Relaxed structures: Pd8CrCu23

A second Cr atom was put on Cu sites at different distances from the first, in Cr-doped PdCu3. All runs used one cell of 32 atoms, in which the atoms and the lattice relaxed.

Pd8CrCu23 (P4/mmm), spin-polarized, relaxed in r2SCAN:
{"group": "P4/mmm", "cell": {"a": 7.369, "c": 7.355}, "sites": [["Cr", "1a", 0, 0, 0], ["Cu", "1b", 0, 0, 0.5], ["Cu", "1c", 0.5, 0.5, 0], ["Cu", "1d", 0.5, 0.5, 0.5], ["Cu", "2e", 0, 0.5, 0.5], ["Cu", "2f", 0, 0.5, 0], ["Cu", "8s", 0, 0.2535, 0.2528], ["Cu", "8t", 0.2508, 0.5, 0.2501], ["Pd", "4j", 0.2513, 0.2513, 0], ["Pd", "4k", 0.2509, 0.2509, 0.5]]}

Pd8CrCu23 (P4/mmm), spin-polarized, relaxed in PBEsol:
{"group": "P4/mmm", "cell": {"a": 7.32, "c": 7.324}, "sites": [["Cr", "1a", 0, 0, 0], ["Cu", "1b", 0, 0, 0.5], ["Cu", "1c", 0.5, 0.5, 0], ["Cu", "1d", 0.5, 0.5, 0.5], ["Cu", "2e", 0, 0.5, 0.5], ["Cu", "2f", 0, 0.5, 0], ["Cu", "8s", 0, 0.2517, 0.2524], ["Cu", "8t", 0.2507, 0.5, 0.2495], ["Pd", "4j", 0.2497, 0.2497, 0], ["Pd", "4k", 0.251, 0.251, 0.5]]}

Pd4CrCu11 (Amm2), close pair, spin-polarized, relaxed in r2SCAN:
{"group": "Amm2", "cell": {"a": 7.381, "b": 10.462, "c": 10.438}, "sites": [["Cr", "4d", 0, 0.1316, 0.8756], ["Cu", "4c", 0.2519, 0, 0.2498], ["Cu", "4c", 0.2543, 0, 0.7477], ["Cu", "4d", 0, 0.1212, 0.3745], ["Cu", "4d", 0, 0.125, 0.1285], ["Cu", "4d", 0, 0.1257, 0.6217], ["Cu", "4e", 0.5, 0.124, 0.1247], ["Cu", "4e", 0.5, 0.1241, 0.3747], ["Cu", "4e", 0.5, 0.1248, 0.8754], ["Cu", "4e", 0.5, 0.1248, 0.625], ["Cu", "8f", 0.2554, 0.2483, 0.5014], ["Pd", "4c", 0.2504, 0, 0.0007], ["Pd", "4c", 0.2517, 0, 0.4994], ["Pd", "8f", 0.2532, 0.2486, 0.2497]]}

Pd4CrCu11 (Amm2), close pair, spin-polarized, relaxed in PBEsol:
{"group": "Amm2", "cell": {"a": 7.323, "b": 10.396, "c": 10.372}, "sites": [["Cr", "4d", 0, 0.1301, 0.8747], ["Cu", "4c", 0.2516, 0, 0.7481], ["Cu", "4c", 0.2517, 0, 0.2493], ["Cu", "4d", 0, 0.1225, 0.3752], ["Cu", "4d", 0, 0.125, 0.623], ["Cu", "4d", 0, 0.1257, 0.1271], ["Cu", "4e", 0.5, 0.1238, 0.1245], ["Cu", "4e", 0.5, 0.1246, 0.3745], ["Cu", "4e", 0.5, 0.1247, 0.8758], ["Cu", "4e", 0.5, 0.1253, 0.6253], ["Cu", "8f", 0.2531, 0.2489, 0.5014], ["Pd", "4c", 0.2479, 0, 0.9995], ["Pd", "4c", 0.2519, 0, 0.4992], ["Pd", "8f", 0.2515, 0.2492, 0.2505]]}

Pd4CrCu11 (Pmmm), middle pair, spin-polarized, relaxed in r2SCAN:
{"group": "Pmmm", "cell": {"a": 3.69, "b": 7.385, "c": 7.386}, "sites": [["Cr", "1b", 0.5, 0, 0], ["Cu", "1d", 0.5, 0, 0.5], ["Cu", "1f", 0.5, 0.5, 0], ["Cu", "1h", 0.5, 0.5, 0.5], ["Cu", "2m", 0, 0.2563, 0], ["Cu", "2n", 0, 0.2502, 0.5], ["Cu", "4v", 0.5, 0.2528, 0.254], ["Pd", "2q", 0, 0, 0.2523], ["Pd", "2r", 0, 0.5, 0.2521]]}

Pd4CrCu11 (Pmmm), middle pair, spin-polarized, relaxed in PBEsol:
{"group": "Pmmm", "cell": {"a": 3.666, "b": 7.333, "c": 7.338}, "sites": [["Cr", "1f", 0.5, 0.5, 0], ["Cu", "1b", 0.5, 0, 0], ["Cu", "1d", 0.5, 0, 0.5], ["Cu", "1h", 0.5, 0.5, 0.5], ["Cu", "2q", 0, 0, 0.2491], ["Cu", "2r", 0, 0.5, 0.2549], ["Cu", "4v", 0.5, 0.2476, 0.2518], ["Pd", "2m", 0, 0.2505, 0], ["Pd", "2n", 0, 0.2478, 0.5]]}

Pd4CrCu11 (Ama2), far pair, spin-polarized, relaxed in r2SCAN:
{"group": "Ama2", "cell": {"a": 7.397, "b": 10.434, "c": 10.438}, "sites": [["Cr", "4b", 0.25, 0.3741, 0.3755], ["Cu", "4a", 0, 0, 0.2501], ["Cu", "4a", 0, 0, 0.7469], ["Cu", "4b", 0.25, 0.1218, 0.3746], ["Cu", "4b", 0.25, 0.1248, 0.1255], ["Cu", "4b", 0.25, 0.1256, 0.6242], ["Cu", "4b", 0.25, 0.1277, 0.8751], ["Cu", "4b", 0.25, 0.375, 0.1222], ["Cu", "4b", 0.25, 0.3754, 0.8747], ["Cu", "4b", 0.25, 0.3754, 0.6281], ["Cu", "8c", 0.0026, 0.2514, 0.0014], ["Pd", "4a", 0, 0, 0.0015], ["Pd", "4a", 0, 0, 0.499], ["Pd", "8c", 0.0005, 0.2511, 0.7499]]}

Pd4CrCu11 (Ama2), far pair, spin-polarized, relaxed in PBEsol:
{"group": "Ama2", "cell": {"a": 7.345, "b": 10.367, "c": 10.365}, "sites": [["Cr", "4b", 0.25, 0.3743, 0.3756], ["Cu", "4a", 0, 0, 0.2495], ["Cu", "4a", 0, 0, 0.7476], ["Cu", "4b", 0.25, 0.1229, 0.3752], ["Cu", "4b", 0.25, 0.1243, 0.1252], ["Cu", "4b", 0.25, 0.1257, 0.6247], ["Cu", "4b", 0.25, 0.1267, 0.8746], ["Cu", "4b", 0.25, 0.3746, 0.6267], ["Cu", "4b", 0.25, 0.3751, 0.8744], ["Cu", "4b", 0.25, 0.3754, 0.1232], ["Cu", "8c", 0.0011, 0.2509, 0.0014], ["Pd", "4a", 0, 0, 0.499], ["Pd", "4a", 0, 0, 0.9999], ["Pd", "8c", 0.0011, 0.2496, 0.2507]]}
